Relaxed structures: K4HgP2

Films of K4HgP2 with (11-20) faces were cut to different thicknesses. Each has the bulk's composition, and bare surfaces. The in-plane lattice was held at the bulk's, and all atoms relaxed.

K4HgP2 (R-3m), relaxed in r2SCAN (VASP):
{"group": "R-3m", "cell": {"a": 5.654, "c": 27.131}, "sites": [["Hg", "3a", 0, 0, 0], ["K", "6c", 0, 0, 0.2071], ["K", "6c", 0, 0, 0.3898], ["P", "6c", 0, 0, 0.0883]]}

K4HgP2 (R-3m), relaxed in PBEsol (GPAW):
{"group": "R-3m", "cell": {"a": 5.592, "c": 26.849}, "sites": [["Hg", "3a", 0, 0, 0], ["K", "6c", 0, 0, 0.2074], ["K", "6c", 0, 0, 0.3909], ["P", "6c", 0, 0, 0.089]]}

The (11-20) surface of K4HgP2 (R-3m), 5.6 Å film, relaxed in r2SCAN (VASP):
14
Lattice="9.6153 -0.0013 0 -3.3234 9.2118 0 0 0 15.7962" pbc="T T F"
K 7.37 1.528 6.219
K -1.078 7.682 6.219
K 2.763 2.832 6.467
K 3.529 6.379 6.467
P 5.626 4.06 7.145
P 0.666 5.15 7.145
Hg -1.662 4.606 7.231
Hg 0 0 8.565
P 2.327 0.544 8.651
P 3.965 8.666 8.651
K 5.191 1.773 9.329
K 1.101 7.438 9.329
K 0.583 3.076 9.577
K 5.709 6.134 9.577

The (11-20) surface of K4HgP2 (R-3m), 8.4 Å film, relaxed in r2SCAN (VASP):
21
Lattice="9.6153 -0.0013 0 -3.3234 9.2118 0 0 0 18.5924" pbc="T T F"
K 7.431 1.237 6.514
K 2.685 2.868 6.478
Hg -1.662 4.606 6.477
K 3.607 6.342 6.478
K -1.139 7.973 6.514
P 5.674 3.854 6.602
P 0.618 5.357 6.602
Hg 0 0 9.296
P 2.276 0.723 9.296
K 5.195 1.999 9.296
K 0.208 3.529 9.296
K 6.084 5.681 9.296
K 1.097 7.212 9.296
P 4.016 8.487 9.296
P 5.674 3.854 11.99
P 0.618 5.357 11.99
K 7.431 1.237 12.078
K 2.685 2.868 12.115
Hg -1.662 4.606 12.115
K 3.607 6.342 12.115
K -1.139 7.973 12.078

The (11-20) surface of K4HgP2 (R-3m), 11.2 Å film, relaxed in r2SCAN (VASP):
28
Lattice="9.6153 -0.0013 0 -3.3234 9.2118 0 0 0 21.3886" pbc="T T F"
K 7.388 1.252 6.392
K -1.096 7.959 6.392
K 2.68 2.871 6.498
K 3.612 6.34 6.498
Hg -1.662 4.606 6.646
P 5.673 3.861 6.744
P 0.619 5.349 6.744
Hg 0 0 9.031
P 2.272 0.745 9.072
P 4.02 8.466 9.072
K 5.246 1.939 9.369
K 0.259 3.531 9.411
K 6.033 5.679 9.411
K 1.046 7.271 9.369
K 7.694 1.073 11.977
K 2.707 2.665 12.019
K 3.585 6.545 12.019
K -1.403 8.137 11.977
P 5.681 3.86 12.317
P 0.611 5.351 12.317
Hg -1.662 4.606 12.357
P 2.281 0.743 14.644
P 4.011 8.467 14.644
Hg 0 0 14.742
K 5.273 1.734 14.89
K 1.019 7.477 14.89
K 0.565 3.353 14.997
K 5.727 5.858 14.997

The (11-20) surface of K4HgP2 (R-3m), 14.0 Å film, relaxed in r2SCAN (VASP):
35
Lattice="9.6153 -0.0013 0 -3.3234 9.2118 0 0 0 24.1848" pbc="T T F"
K 7.417 1.238 6.427
K -1.125 7.972 6.427
K 2.688 2.868 6.456
Hg -1.662 4.606 6.533
K 3.604 6.343 6.456
P 5.675 3.849 6.639
P 0.617 5.361 6.639
Hg 0 0 9.131
P 2.268 0.758 9.152
P 4.024 8.453 9.152
K 5.249 1.952 9.315
K 0.27 3.537 9.303
K 6.022 5.674 9.303
K 1.043 7.258 9.315
K 7.62 1.009 12.092
K 2.664 2.705 12.092
P 5.694 3.808 12.092
Hg -1.662 4.606 12.092
P 0.598 5.402 12.092
K 3.628 6.505 12.092
K -1.328 8.202 12.092
K 5.249 1.952 14.87
K 0.27 3.537 14.882
K 6.022 5.674 14.882
K 1.043 7.258 14.87
P 2.268 0.758 15.033
P 4.024 8.453 15.033
Hg 0 0 15.054
P 5.675 3.849 17.546
P 0.617 5.361 17.546
K 2.688 2.868 17.729
Hg -1.662 4.606 17.652
K 3.604 6.343 17.729
K 7.417 1.238 17.758
K -1.125 7.972 17.758
